Relaxed structures: BaSrZr2O6

Hydrostatic pressure was applied to BaSrZr2O6. The atoms and the lattice relaxed at each pressure.

BaSrZr2O6 (Imm2), relaxed in r2SCAN+rVV10 (VASP):
{"group": "Imm2", "cell": {"a": 5.875, "b": 8.265, "c": 5.893}, "sites": [["Ba", "2b", 0, 0.5, 0.4992], ["O", "2a", 0, 0, 0.0726], ["O", "2b", 0, 0.5, 0.951], ["O", "8e", 0.2422, 0.2175, 0.7414], ["Sr", "2a", 0, 0, 0.5097], ["Zr", "4d", 0, 0.2496, 0.001]]}

BaSrZr2O6 (Imm2), at 4 GPa, relaxed in r2SCAN (VASP):
{"group": "Imm2", "cell": {"a": 5.843, "b": 8.219, "c": 5.866}, "sites": [["Ba", "2b", 0, 0.5, 0.4991], ["O", "2a", 0, 0, 0.075], ["O", "2b", 0, 0.5, 0.9493], ["O", "8e", 0.2419, 0.2164, 0.7412], ["Sr", "2a", 0, 0, 0.5098], ["Zr", "4d", 0, 0.2496, 0.001]]}

BaSrZr2O6 (Imm2), at 4 GPa, relaxed in PBEsol (VASP):
{"group": "Imm2", "cell": {"a": 5.807, "b": 8.165, "c": 5.837}, "sites": [["Ba", "2b", 0, 0.5, 0.4985], ["O", "2a", 0, 0, 0.0803], ["O", "2b", 0, 0.5, 0.9442], ["O", "8e", 0.2417, 0.2134, 0.7409], ["Sr", "2a", 0, 0, 0.5112], ["Zr", "4d", 0, 0.2494, 0.0011]]}

BaSrZr2O6 (Imm2), at 4 GPa, relaxed in r2SCAN+rVV10 (VASP):
{"group": "Imm2", "cell": {"a": 5.826, "b": 8.194, "c": 5.855}, "sites": [["Ba", "2b", 0, 0.5, 0.4991], ["O", "2a", 0, 0, 0.0766], ["O", "2b", 0, 0.5, 0.9484], ["O", "8e", 0.2418, 0.2158, 0.7411], ["Sr", "2a", 0, 0, 0.5097], ["Zr", "4d", 0, 0.2495, 0.001]]}

BaSrZr2O6 (Imm2), at 8 GPa, relaxed in r2SCAN (VASP):
{"group": "Imm2", "cell": {"a": 5.797, "b": 8.153, "c": 5.832}, "sites": [["Ba", "2b", 0, 0.5, 0.4991], ["O", "2a", 0, 0, 0.0785], ["O", "2b", 0, 0.5, 0.947], ["O", "8e", 0.2416, 0.2149, 0.7409], ["Sr", "2a", 0, 0, 0.5097], ["Zr", "4d", 0, 0.2494, 0.001]]}

BaSrZr2O6 (Imm2), at 8 GPa, relaxed in PBEsol (VASP):
{"group": "Imm2", "cell": {"a": 5.76, "b": 8.098, "c": 5.804}, "sites": [["Ba", "2b", 0, 0.5, 0.4985], ["O", "2a", 0, 0, 0.0837], ["O", "2b", 0, 0.5, 0.9419], ["O", "8e", 0.2414, 0.2119, 0.7407], ["Sr", "2a", 0, 0, 0.511], ["Zr", "4d", 0, 0.2493, 0.0011]]}

BaSrZr2O6 (Imm2), at 8 GPa, relaxed in r2SCAN+rVV10 (VASP):
{"group": "Imm2", "cell": {"a": 5.78, "b": 8.129, "c": 5.822}, "sites": [["Ba", "2b", 0, 0.5, 0.4991], ["O", "2a", 0, 0, 0.08], ["O", "2b", 0, 0.5, 0.9461], ["O", "8e", 0.2415, 0.2143, 0.7408], ["Sr", "2a", 0, 0, 0.5096], ["Zr", "4d", 0, 0.2494, 0.001]]}

BaSrZr2O6 (Imm2), at 16 GPa, relaxed in r2SCAN (VASP):
{"group": "Imm2", "cell": {"a": 5.714, "b": 8.036, "c": 5.775}, "sites": [["Ba", "2b", 0, 0.5, 0.4991], ["O", "2a", 0, 0, 0.0844], ["O", "2b", 0, 0.5, 0.9429], ["O", "8e", 0.2411, 0.2123, 0.7405], ["Sr", "2a", 0, 0, 0.5095], ["Zr", "4d", 0, 0.2492, 0.0011]]}

BaSrZr2O6 (Imm2), at 16 GPa, relaxed in PBEsol (VASP):
{"group": "Imm2", "cell": {"a": 5.675, "b": 7.98, "c": 5.75}, "sites": [["Ba", "2b", 0, 0.5, 0.4986], ["O", "2a", 0, 0, 0.0893], ["O", "2b", 0, 0.5, 0.9379], ["O", "8e", 0.2409, 0.2093, 0.7403], ["Sr", "2a", 0, 0, 0.5106], ["Zr", "4d", 0, 0.249, 0.0012]]}

BaSrZr2O6 (Imm2), at 16 GPa, relaxed in r2SCAN+rVV10 (VASP):
{"group": "Imm2", "cell": {"a": 5.699, "b": 8.014, "c": 5.766}, "sites": [["Ba", "2b", 0, 0.5, 0.4991], ["O", "2a", 0, 0, 0.0856], ["O", "2b", 0, 0.5, 0.9421], ["O", "8e", 0.241, 0.2117, 0.7404], ["Sr", "2a", 0, 0, 0.5094], ["Zr", "4d", 0, 0.2491, 0.0011]]}
